Relaxed structures: Pt5CuP

Biaxial strain was applied to Pt5CuP in the (001) plane. Positive strain is tensile. Indices refer to the conventional cell of the ordered crystal (P4/mmm). The atoms and the rest of the lattice relaxed, so that the only stress is the imposed one.

Pt5CuP (P4/mmm), relaxed in PBEsol (VASP):
{"group": "P4/mmm", "cell": {"a": 3.858, "c": 6.867}, "sites": [["Cu", "1c", 0.5, 0.5, 0], ["P", "1b", 0, 0, 0.5], ["Pt", "1a", 0, 0, 0], ["Pt", "4i", 0, 0.5, 0.2886]]}

Pt5CuP (P4/mmm), relaxed in vdW-DF-C09 (SIESTA):
{"group": "P4/mmm", "cell": {"a": 3.872, "c": 6.902}, "sites": [["Cu", "1c", 0.5, 0.5, 0], ["P", "1b", 0, 0, 0.5], ["Pt", "1a", 0, 0, 0], ["Pt", "4i", 0, 0.5, 0.2869]]}

Pt5CuP (P4/mmm), -1.5% biaxial strain in the (001) plane, relaxed in r2SCAN (VASP):
{"group": "P4/mmm", "cell": {"a": 3.814, "c": 7.055}, "sites": [["Cu", "1c", 0.5, 0.5, 0], ["P", "1b", 0, 0, 0.5], ["Pt", "1a", 0, 0, 0], ["Pt", "4i", 0, 0.5, 0.2892]]}

Pt5CuP (P4/mmm), -1.5% biaxial strain in the (001) plane, relaxed in PBEsol (VASP):
{"group": "P4/mmm", "cell": {"a": 3.8, "c": 6.986}, "sites": [["Cu", "1c", 0.5, 0.5, 0], ["P", "1b", 0, 0, 0.5], ["Pt", "1a", 0, 0, 0], ["Pt", "4i", 0, 0.5, 0.2885]]}

Pt5CuP (P4/mmm), -1.5% biaxial strain in the (001) plane, relaxed in vdW-DF-C09 (SIESTA):
{"group": "P4/mmm", "cell": {"a": 3.814, "c": 7.03}, "sites": [["Cu", "1c", 0.5, 0.5, 0], ["P", "1b", 0, 0, 0.5], ["Pt", "1a", 0, 0, 0], ["Pt", "4i", 0, 0.5, 0.2869]]}

Pt5CuP (P4/mmm), -0.75% biaxial strain in the (001) plane, relaxed in r2SCAN (VASP):
{"group": "P4/mmm", "cell": {"a": 3.843, "c": 6.998}, "sites": [["Cu", "1c", 0.5, 0.5, 0], ["P", "1b", 0, 0, 0.5], ["Pt", "1a", 0, 0, 0], ["Pt", "4i", 0, 0.5, 0.2892]]}

Pt5CuP (P4/mmm), -0.75% biaxial strain in the (001) plane, relaxed in PBEsol (VASP):
{"group": "P4/mmm", "cell": {"a": 3.829, "c": 6.926}, "sites": [["Cu", "1c", 0.5, 0.5, 0], ["P", "1b", 0, 0, 0.5], ["Pt", "1a", 0, 0, 0], ["Pt", "4i", 0, 0.5, 0.2886]]}

Pt5CuP (P4/mmm), -0.75% biaxial strain in the (001) plane, relaxed in vdW-DF-C09 (SIESTA):
{"group": "P4/mmm", "cell": {"a": 3.843, "c": 6.966}, "sites": [["Cu", "1c", 0.5, 0.5, 0], ["P", "1b", 0, 0, 0.5], ["Pt", "1a", 0, 0, 0], ["Pt", "4i", 0, 0.5, 0.287]]}

Pt5CuP (P4/mmm), +0.75% biaxial strain in the (001) plane, relaxed in r2SCAN (VASP):
{"group": "P4/mmm", "cell": {"a": 3.901, "c": 6.881}, "sites": [["Cu", "1c", 0.5, 0.5, 0], ["P", "1b", 0, 0, 0.5], ["Pt", "1a", 0, 0, 0], ["Pt", "4i", 0, 0.5, 0.2892]]}

Pt5CuP (P4/mmm), +0.75% biaxial strain in the (001) plane, relaxed in PBEsol (VASP):
{"group": "P4/mmm", "cell": {"a": 3.887, "c": 6.809}, "sites": [["Cu", "1c", 0.5, 0.5, 0], ["P", "1b", 0, 0, 0.5], ["Pt", "1a", 0, 0, 0], ["Pt", "4i", 0, 0.5, 0.2886]]}

Pt5CuP (P4/mmm), +0.75% biaxial strain in the (001) plane, relaxed in vdW-DF-C09 (SIESTA):
{"group": "P4/mmm", "cell": {"a": 3.901, "c": 6.846}, "sites": [["Cu", "1c", 0.5, 0.5, 0], ["P", "1b", 0, 0, 0.5], ["Pt", "1a", 0, 0, 0], ["Pt", "4i", 0, 0.5, 0.2868]]}

Pt5CuP (P4/mmm), +1.5% biaxial strain in the (001) plane, relaxed in r2SCAN (VASP):
{"group": "P4/mmm", "cell": {"a": 3.93, "c": 6.823}, "sites": [["Cu", "1c", 0.5, 0.5, 0], ["P", "1b", 0, 0, 0.5], ["Pt", "1a", 0, 0, 0], ["Pt", "4i", 0, 0.5, 0.289]]}

Pt5CuP (P4/mmm), +1.5% biaxial strain in the (001) plane, relaxed in PBEsol (VASP):
{"group": "P4/mmm", "cell": {"a": 3.916, "c": 6.751}, "sites": [["Cu", "1c", 0.5, 0.5, 0], ["P", "1b", 0, 0, 0.5], ["Pt", "1a", 0, 0, 0], ["Pt", "4i", 0, 0.5, 0.2884]]}

Pt5CuP (P4/mmm), +1.5% biaxial strain in the (001) plane, relaxed in vdW-DF-C09 (SIESTA):
{"group": "P4/mmm", "cell": {"a": 3.93, "c": 6.78}, "sites": [["Cu", "1c", 0.5, 0.5, 0], ["P", "1b", 0, 0, 0.5], ["Pt", "1a", 0, 0, 0], ["Pt", "4i", 0, 0.5, 0.2867]]}

Pt5CuP (P4/mmm), +1.5% biaxial strain in the (001) plane, other dimensions held, relaxed in r2SCAN (VASP):
{"group": "P4/mmm", "cell": {"a": 3.93, "c": 6.939}, "sites": [["Cu", "1c", 0.5, 0.5, 0], ["P", "1b", 0, 0, 0.5], ["Pt", "1a", 0, 0, 0], ["Pt", "4i", 0, 0.5, 0.2893]]}

Pt5CuP (P4/mmm), +1.5% biaxial strain in the (001) plane, other dimensions held, relaxed in PBEsol (VASP):
{"group": "P4/mmm", "cell": {"a": 3.916, "c": 6.867}, "sites": [["Cu", "1c", 0.5, 0.5, 0], ["P", "1b", 0, 0, 0.5], ["Pt", "1a", 0, 0, 0], ["Pt", "4i", 0, 0.5, 0.2887]]}

Pt5CuP (P4/mmm), +1.5% biaxial strain in the (001) plane, other dimensions held, relaxed in vdW-DF-C09 (SIESTA):
{"group": "P4/mmm", "cell": {"a": 3.93, "c": 6.901}, "sites": [["Cu", "1c", 0.5, 0.5, 0], ["P", "1b", 0, 0, 0.5], ["Pt", "1a", 0, 0, 0], ["Pt", "4i", 0, 0.5, 0.2868]]}
